Relaxed structures: H2Cd2SO6

In H2Cd2SO6, one Cd atom in 8 was replaced by Zn or Ga. All runs used one cell of 44 atoms, in which the atoms and the lattice relaxed.

H2Cd2SO6 (C2/c), relaxed in r2SCAN:
{"group": "C2/c", "cell": {"a": 11.603, "b": 7.753, "c": 6.486, "beta": 116.75}, "sites": [["Cd", "8f", 0.2487, 0.0973, 0.1866], ["H", "8f", 0.0904, 0.1399, 0.6931], ["O", "8f", 0.0417, 0.2055, 0.108], ["O", "8f", 0.1094, 0.4246, 0.4058], ["O", "8f", 0.1817, 0.1336, 0.7995], ["S", "4e", 0, 0.3131, 0.25]]}

H2Cd2SO6 (C2/c), relaxed in PBEsol:
{"group": "C2/c", "cell": {"a": 11.727, "b": 7.695, "c": 6.459, "beta": 117.55}, "sites": [["Cd", "8f", 0.2438, 0.0971, 0.1816], ["H", "8f", 0.0904, 0.1479, 0.6784], ["O", "8f", 0.0374, 0.2043, 0.1014], ["O", "8f", 0.1113, 0.4258, 0.4053], ["O", "8f", 0.1819, 0.1356, 0.7956], ["S", "4e", 0, 0.3141, 0.25]]}

H2Cd2SO6 (C2/c), relaxed in r2SCAN+D4:
{"group": "C2/c", "cell": {"a": 11.564, "b": 7.717, "c": 6.456, "beta": 116.64}, "sites": [["Cd", "8f", 0.2484, 0.0974, 0.1865], ["H", "8f", 0.0892, 0.1404, 0.6917], ["O", "8f", 0.0417, 0.2059, 0.1072], ["O", "8f", 0.1095, 0.4259, 0.4061], ["O", "8f", 0.1806, 0.1337, 0.7987], ["S", "4e", 0, 0.3139, 0.25]]}

H2Cd2SO6 (C2/c), relaxed in HSE06:
{"group": "C2/c", "cell": {"a": 11.7, "b": 7.777, "c": 6.532, "beta": 117.29}, "sites": [["Cd", "8f", 0.2475, 0.0969, 0.184], ["H", "8f", 0.093, 0.1412, 0.692], ["O", "8f", 0.0403, 0.2047, 0.1089], ["O", "8f", 0.1091, 0.4221, 0.4044], ["O", "8f", 0.1835, 0.1338, 0.7995], ["S", "4e", 0, 0.3119, 0.25]]}

Zn substituting for Cd in H2Cd2SO6 (C2/c), 1 in 8, relaxed in r2SCAN:
44
Lattice="2.8883 -3.794 5.7592 2.8902 3.8492 5.7954 -8.6784 3.8466 5.7317" pbc="T T T"
H -1.909 1.12 1.706
O -1.226 1.604 3.482
Zn 0.807 0.788 3.874
O 1.555 2.609 4.103
S -2.147 2.43 4.29
O -0.085 -0.85 4.49
O -6.013 2.828 4.632
H 2.295 2.548 4.732
O -3.037 1.582 5.108
O -1.367 3.324 5.194
O 1.396 0.573 6.315
O 3.065 2.3 6.396
Cd -0.54 -0.656 6.752
H -2.423 1.136 6.842
Cd -6.346 3.098 6.882
H 3.288 -2.795 6.993
S 2.176 1.453 7.216
H -4.833 1.066 7.538
O -1.678 1.077 7.462
Cd -0.885 3.138 7.557
O -7.538 4.814 7.59
O 1.275 2.284 8.04
O 3.005 0.61 8.137
O -2.792 4.445 8.114
O -0.088 -0.531 9.132
O -4.159 1.687 9.211
O -5.91 3.352 9.242
Cd -2.011 0.785 9.698
H 2.045 2.917 9.684
O -1.225 2.849 9.792
S -5.074 2.452 10.081
Cd 3.477 0.798 10.428
H -0.473 2.793 10.403
Cd -2.34 4.605 10.484
O -5.939 1.538 10.861
O -4.267 3.272 11.033
O -1.561 0.65 12.089
O 0.182 2.321 12.133
O 3.119 1.115 12.648
O -2.695 4.873 12.722
S -0.721 1.51 12.973
Cd -3.805 3.079 13.362
O -1.606 2.361 13.792
H -0.999 2.837 15.591

Ga substituting for Cd in H2Cd2SO6 (C2/c), 1 in 8, relaxed in r2SCAN:
44
Lattice="2.829 -3.7635 5.8035 2.9079 3.9183 5.8678 -8.6164 3.7976 5.8264" pbc="T T T"
H -1.892 1.07 1.676
O -1.059 1.662 3.454
Ga 0.827 0.804 3.821
O 1.589 2.488 4.178
S -2.043 2.406 4.312
O -0.066 -0.713 4.503
O -5.981 2.807 4.668
H 2.293 2.412 4.856
O -2.883 1.457 5.062
O -1.289 3.274 5.256
O 1.364 0.631 6.472
O 3.034 2.36 6.516
Cd -0.577 -0.653 6.849
H -2.445 1.142 6.927
Cd -6.299 3.066 6.919
H 3.168 -2.703 7.129
S 2.166 1.504 7.359
H -4.757 1.059 7.602
O -1.717 1.082 7.566
Cd -0.869 3.139 7.662
O -7.508 4.781 7.743
O 1.289 2.331 8.217
O -2.761 4.431 8.215
O 3.03 0.668 8.264
O -0.059 -0.525 9.226
O -4.246 1.804 9.364
O -6 3.46 9.435
Cd -2.063 0.816 9.799
H 2.071 3.075 9.782
O -1.218 2.848 9.911
S -5.123 2.557 10.273
H -0.467 2.766 10.521
Cd 3.474 0.839 10.56
Cd -2.253 4.653 10.596
O -5.971 1.646 11.075
O -4.3 3.395 11.188
O -1.585 0.675 12.224
O 0.17 2.339 12.265
O 3.07 1.171 12.765
O -2.59 4.936 12.847
S -0.735 1.53 13.107
Cd -3.745 3.147 13.489
O -1.608 2.389 13.941
H -0.997 2.891 15.729

Ga substituting for Cd in H2Cd2SO6 (C2/c), 1 in 8, relaxed in PBEsol:
44
Lattice="2.8524 -3.7571 5.7181 2.9184 3.8852 5.7709 -8.7307 3.7856 5.758" pbc="T T T"
H -1.942 1.129 1.734
O -1.111 1.637 3.373
Ga 0.802 0.8 3.76
O 1.578 2.491 4.114
S -2.077 2.403 4.254
O -0.079 -0.746 4.414
O -6.035 2.773 4.574
H 2.274 2.404 4.832
O -2.911 1.457 5.039
O -1.289 3.267 5.184
O 1.329 0.606 6.357
O 3.017 2.327 6.353
Cd -0.636 -0.664 6.724
H -2.427 1.183 6.75
Cd -6.451 3.056 6.788
H 3.232 -2.638 6.927
S 2.163 1.471 7.232
O -1.722 1.086 7.438
H -4.905 1.151 7.619
Cd -0.862 3.124 7.586
O -7.604 4.776 7.609
O 3.048 0.637 8.124
O 1.307 2.317 8.114
O -2.807 4.379 8.103
O -0.088 -0.522 9.094
O -4.344 1.746 9.224
O -6.097 3.423 9.299
H 2.1 2.968 9.533
Cd -2.141 0.803 9.637
O -1.274 2.813 9.803
S -5.209 2.53 10.139
Cd 3.509 0.824 10.417
H -0.547 2.691 10.466
Cd -2.269 4.618 10.487
O -6.055 1.624 10.975
O -4.359 3.367 11.039
O -1.658 0.638 12.052
O 0.113 2.303 12.057
O 3.066 1.159 12.601
O -2.691 4.924 12.704
S -0.781 1.484 12.924
Cd -3.785 3.118 13.334
O -1.64 2.355 13.784
H -0.982 2.782 15.388

Ga substituting for Cd in H2Cd2SO6 (C2/c), 1 in 8, relaxed in r2SCAN+D4:
44
Lattice="2.8289 -3.7489 5.7765 2.9051 3.8977 5.8383 -8.5896 3.7814 5.7854" pbc="T T T"
H -1.876 1.069 1.68
O -1.05 1.658 3.436
Ga 0.831 0.801 3.811
O 1.595 2.486 4.157
S -2.036 2.402 4.288
O -0.069 -0.72 4.471
O -5.974 2.79 4.633
H 2.301 2.413 4.834
O -2.876 1.455 5.038
O -1.286 3.272 5.232
O 1.356 0.629 6.414
O 3.031 2.35 6.476
Cd -0.574 -0.656 6.809
H -2.444 1.134 6.878
Cd -6.28 3.05 6.88
H 3.165 -2.689 7.091
S 2.161 1.49 7.311
O -1.719 1.071 7.518
H -4.726 1.062 7.571
Cd -0.858 3.118 7.617
O -7.487 4.761 7.693
O 3.017 0.644 8.211
O 1.286 2.312 8.175
O -2.747 4.398 8.17
O -0.05 -0.516 9.173
O -4.22 1.799 9.309
O -5.976 3.45 9.378
Cd -2.05 0.805 9.746
H 2.07 3.048 9.715
O -1.198 2.829 9.86
S -5.097 2.551 10.216
Cd 3.479 0.837 10.505
H -0.447 2.744 10.47
Cd -2.236 4.628 10.537
O -5.942 1.641 11.022
O -4.277 3.393 11.128
O -1.569 0.656 12.154
O 0.189 2.313 12.189
O 3.086 1.16 12.71
O -2.559 4.912 12.783
S -0.717 1.51 13.034
Cd -3.716 3.129 13.417
O -1.585 2.374 13.865
H -0.989 2.865 15.635

Ga substituting for Cd in H2Cd2SO6 (C2/c), 1 in 8, relaxed in HSE06:
44
Lattice="2.8213 -3.7716 5.8343 2.9064 3.9335 5.9002 -8.6944 3.8036 5.9053" pbc="T T T"
H -1.941 1.08 1.687
O -1.092 1.666 3.472
Ga 0.806 0.806 3.811
O 1.571 2.467 4.217
S -2.063 2.4 4.342
O -0.07 -0.685 4.549
O -6.013 2.813 4.705
H 2.259 2.377 4.905
O -2.889 1.448 5.093
O -1.303 3.255 5.28
O 1.366 0.623 6.6
O 3.007 2.364 6.572
Cd -0.605 -0.643 6.899
H -2.449 1.162 6.983
Cd -6.384 3.081 6.952
H 3.177 -2.693 7.157
S 2.165 1.52 7.444
O -1.73 1.098 7.627
H -4.856 1.085 7.666
Cd -0.897 3.161 7.742
O -7.577 4.796 7.824
O 3.059 0.721 8.345
O 1.299 2.356 8.292
O -2.813 4.46 8.269
O -0.096 -0.543 9.306
O -4.344 1.789 9.454
O -6.082 3.446 9.541
Cd -2.125 0.825 9.856
H 2.075 3.093 9.861
O -1.286 2.859 9.989
S -5.207 2.547 10.364
Cd 3.465 0.829 10.649
H -0.545 2.769 10.607
Cd -2.3 4.668 10.691
O -6.048 1.639 11.168
O -4.373 3.368 11.273
O -1.653 0.696 12.328
O 0.087 2.363 12.369
O 3.016 1.183 12.84
O -2.68 4.964 12.935
S -0.803 1.544 13.205
Cd -3.818 3.168 13.601
O -1.675 2.391 14.044
H -1.029 2.895 15.823
